Relaxed structures: TiTaAl2

In TiTaAl2, one Al atom in 18 (next to 4 Al, 5 Ta and 3 Ti) was replaced by Zn or Pb. All runs used one cell of 36 atoms, in which the atoms and the lattice relaxed.

TiTaAl2 (C2/m), relaxed in LDA:
{"group": "C2/m", "cell": {"a": 11.749, "b": 3.929, "c": 8.999, "beta": 115.81}, "sites": [["Al", "4i", 0.0822, 0, 0.2487], ["Al", "4i", 0.0842, 0.5, 0.751], ["Al", "4i", 0.2492, 0, 0.7514], ["Ta", "2b", 0, 0.5, 0], ["Ta", "4i", 0.1666, 0.5, 0.4998], ["Ti", "2c", 0, 0, 0.5], ["Ti", "4i", 0.166, 0, 0.0011]]}

Zn substituting for Al (next to 4 Al, 5 Ta and 3 Ti) in TiTaAl2 (C2/m), 1 in 18, relaxed in LDA:
36
Lattice="5.8626 5.8938 -0.0005 -5.8626 5.8938 0.0005 -3.9091 0 8.091" pbc="T T T"
Ta 0 1.966 0.005
Ti -1.945 3.93 0.003
Ti 1.945 3.926 0.023
Ti -3.924 5.894 0.002
Ti -1.945 7.858 0.003
Ti 1.945 7.861 0.023
Ta 0 9.822 0.005
Al -1.949 1.949 2.014
Al -3.905 3.947 2.014
Al -0.009 3.93 2.012
Zn -5.875 5.894 2.011
Al -1.964 5.894 2.017
Al 1.969 5.894 2.009
Al -3.905 7.841 2.014
Al -0.009 7.858 2.012
Al -1.949 9.838 2.014
Ta -3.906 1.966 4.038
Ta -0.001 1.962 4.035
Ti -1.954 3.927 4.033
Ta 0.001 5.894 4.044
Ti -1.954 7.861 4.033
Ta -3.906 9.821 4.038
Ta -0.001 9.826 4.035
Ti -7.818 5.894 4.053
Ta -3.909 5.894 4.06
Al -1.948 1.967 6.076
Al -3.902 3.924 6.078
Al -0.015 3.924 6.079
Al -5.883 5.894 6.077
Al -1.944 5.894 6.077
Al 1.964 5.894 6.079
Al -3.902 7.863 6.078
Al -0.015 7.863 6.079
Al -1.948 9.821 6.076
Ta -3.91 5.894 8.086
Ti 0.017 5.894 8.076

Pb substituting for Al (next to 4 Al, 5 Ta and 3 Ti) in TiTaAl2 (C2/m), 1 in 18, relaxed in LDA:
36
Lattice="5.8828 5.9485 0.0024 -5.8828 5.9485 -0.0024 -3.9185 0 8.1238" pbc="T T T"
Ti 1.95 3.977 0.005
Ti 1.95 7.92 0.005
Al -2.007 2.048 2.021
Al -3.87 3.924 2.021
Al -0.005 3.973 2.023
Pb -5.917 5.948 2.008
Al -1.973 5.948 2.024
Al 1.984 5.948 2.024
Al -0.005 7.924 2.023
Al -3.87 7.973 2.021
Al -2.007 9.848 2.021
Ta -3.915 1.98 4.079
Ta 0.001 2.026 4.11
Ti -1.955 3.977 4.069
Ti -7.865 5.948 4.128
Ta -3.898 5.948 4.126
Ta 0.011 5.948 4.085
Ti -1.955 7.92 4.069
Ta -3.915 9.917 4.079
Ta 0.001 9.871 4.11
Al -1.952 1.998 6.102
Al -3.908 3.968 6.097
Al -0.014 3.963 6.112
Al -5.896 5.948 6.096
Al -1.948 5.948 6.103
Al 1.972 5.948 6.117
Al -3.908 7.929 6.097
Al -0.014 7.934 6.112
Al -1.952 9.899 6.102
Ti -0.006 5.948 8.045
Ta -3.915 2.038 8.072
Ti -5.871 3.977 8.098
Ti -7.837 5.948 8.061
Ta -3.92 5.948 8.103
Ti -5.871 7.92 8.098
Ta -3.915 9.858 8.072

Pb substituting for Al (next to 4 Al, 5 Ta and 3 Ti) in TiTaAl2 (C2/m), 1 in 18, relaxed in r2SCAN:
36
Lattice="5.9744 6.0279 0.002 -5.9744 6.0279 -0.002 -3.9801 0 8.229" pbc="T T T"
Ti 1.981 4.029 0
Ti 1.981 8.027 0
Al -0.003 4.023 2.049
Pb -6.006 6.028 2.034
Al -0.003 8.033 2.049
Al -2.038 2.076 2.051
Al -3.931 3.973 2.05
Al -2.002 6.028 2.052
Al 2.009 6.028 2.052
Al -3.931 8.082 2.05
Al -2.038 9.98 2.051
Ta -3.98 2.006 4.138
Ti -1.985 4.029 4.128
Ta 0.011 6.028 4.133
Ti -1.985 8.027 4.128
Ta -3.98 10.05 4.138
Ta 0.004 2.05 4.163
Ti -7.987 6.028 4.18
Ta -3.96 6.028 4.18
Ta 0.004 10.006 4.163
Al -1.983 2.023 6.178
Al -3.972 4.023 6.176
Al -0.011 4.017 6.187
Al -5.983 6.028 6.174
Al -1.98 6.028 6.18
Al 1.998 6.028 6.193
Al -3.972 8.033 6.176
Al -0.011 8.039 6.187
Al -1.983 10.033 6.178
Ta -3.977 2.062 8.172
Ti -5.964 4.03 8.2
Ti -7.957 6.028 8.164
Ta -3.981 6.028 8.209
Ti -0.008 6.028 8.153
Ti -5.964 8.026 8.2
Ta -3.977 9.994 8.172
